Hexagonal LuZr3 from first principles

This crystal was modelled from YZr3 (P-6m2) by replacing Y by Lu.

We optimised the atoms and lattice with plane-wave r2SCAN in our DFT code, keeping the symmetry. For comparison we relaxed it with the hybrid HSE06 (our DFT code).

Computing times, on virtual CPUs of a shared AMD EPYC server
Method | k-points | One run
r2SCAN (our DFT code) | 13×13×4 | 48 s on 1 CPU
mBEEF (VASP) | 13×13×4 | not given
r2SCAN+SOC (our DFT code) | 13×13×4 | 93 s on 1 CPU
HSE06 (our DFT code) | 11×11×3 | 78 s on 4 CPUs
HISS+SOC (our DFT code) | 11×11×3 | 91 s on 16 CPUs
One run is the wall time to compute the 4-atom cell from scratch, at fixed geometry with those k-points, plus any analysis of its bands, orbitals and charges, which differs between methods.

The plasma energy is the unscreened one, from the bands' slopes on the Fermi surface, which was sampled on a fine grid of its own, and not on the k-mesh. It is not the plasmon's energy, which is shifted by transitions between bands. Among metals that have been measured, Drude fits to optical data mostly come within 10% of such values for simple and noble metals. They are up to about 40% lower for transition metals and their compounds, and lower still for strongly correlated ones. The mean over directions is a root mean square, and can be far from the value in any one direction: here the values in the basal plane and along c differ by a factor of up to 1.6. The resistivity is only the part that phonons cause in a perfect, ordered crystal, by the Boltzmann equation with harmonic phonons and no thermal expansion. In tests, half of 74 compounds measured 1.1 to 2 times r2SCAN's value, or 1.2 to 2.1 times PBEsol's, in part from their defects. A quarter measured more, carbides often several times as much, and a few about a third less than was computed. With a mean free path under about 3 nm a real metal's resistivity begins to saturate. That is left out, and may be why PBEsol puts titanium's and vanadium's about 25% high. Vanadium's is 60% high in r2SCAN, which makes its coupling too strong. The mean over directions is the inverse of the mean conductivity, and is near a polycrystal's value. HSE06 tends to make a metal's bands too wide and its moments too large, so a GGA is often nearer to measurement.

The crystal is hexagonal (P-6m2). Its primitive cell in fractional coordinates:
a, b, c = 3.304, 3.304, 10.399 Å; α, β, γ = 90°, 90°, 120°
Lu 0 0 0
Zr 0 0 0.5
Zr 0.3333 0.6667 0.2576
Zr 0.3333 0.6667 0.7424

Property | r2SCAN | HSE06
Formation energy (eV/atom) | 0.015 | 0.028
Volume per atom (Å³) | 24.57 | 24.85
Resistivity from phonons at 300 K (mean over directions), in μΩ cm | 80.1 | n/a
Drude plasma energy (mean over directions), in eV | 2.90 | n/a

It has no band gap in r2SCAN, and the states at the Fermi level are mainly Zr d. It has none in HSE06 or HISS+SOC either. LDA in the program GPAW disagrees on the volume per atom, giving 22.52 Å³.

At 0 K, r2SCAN finds no imaginary vibration in a supercell of 200 atoms.